Relaxed structures: Ta2O5

Biaxial strain was applied to Ta2O5 in the (001) plane. Positive strain is tensile. The atoms and the rest of the lattice relaxed, so that the only stress is the imposed one.

Ta2O5 (Pmmn), -2.4% biaxial strain in the (001) plane, relaxed in PBEsol (VASP):
{"group": "Pmmn", "origin": 2, "cell": {"a": 3.753, "b": 12.703, "c": 3.93}, "sites": [["O", "2a", 0.25, 0.25, 0.9836], ["O", "4e", 0.25, 0.1014, 0.4714], ["O", "4e", 0.25, 0.5648, 0.0068], ["Ta", "4e", 0.25, 0.1032, 0.9373]]}

Ta2O5 (Pmmn), -1.2% biaxial strain in the (001) plane, relaxed in PBEsol (VASP):
{"group": "Pmmn", "origin": 2, "cell": {"a": 3.799, "b": 12.859, "c": 3.895}, "sites": [["O", "2a", 0.25, 0.25, 0.9901], ["O", "4e", 0.25, 0.1009, 0.4836], ["O", "4e", 0.25, 0.5647, 0.0045], ["Ta", "4e", 0.25, 0.1035, 0.9606]]}

Ta2O5 (Pmmn), +1.2% biaxial strain in the (001) plane, relaxed in PBEsol (VASP):
{"group": "Pmmn", "origin": 2, "cell": {"a": 3.891, "b": 13.172, "c": 3.86}, "sites": [["O", "2a", 0.25, 0.25, 0.9998], ["O", "4e", 0.25, 0.1003, 0.4998], ["O", "4e", 0.25, 0.5647, 0.0001], ["Ta", "4e", 0.25, 0.1039, 0.9995]]}

Ta2O5 (Pmmn), +2.4% biaxial strain in the (001) plane, relaxed in PBEsol (VASP):
{"group": "Pmmn", "origin": 2, "cell": {"a": 3.937, "b": 13.328, "c": 3.856}, "sites": [["O", "2a", 0.25, 0.25, 0], ["O", "4e", 0.25, 0.1002, 0.5], ["O", "4e", 0.25, 0.5646, 0], ["Ta", "4e", 0.25, 0.1041, 0.9998]]}

Ta2O5 (Pmmn), +2.4% biaxial strain in the (001) plane, other dimensions held, relaxed in PBEsol (VASP):
{"group": "Pmmn", "origin": 2, "cell": {"a": 3.937, "b": 13.328, "c": 3.867}, "sites": [["O", "2a", 0.25, 0.25, 0.9999], ["O", "4e", 0.25, 0.1006, 0.4999], ["O", "4e", 0.25, 0.5645, 0.0001], ["Ta", "4e", 0.25, 0.1041, 0.9995]]}
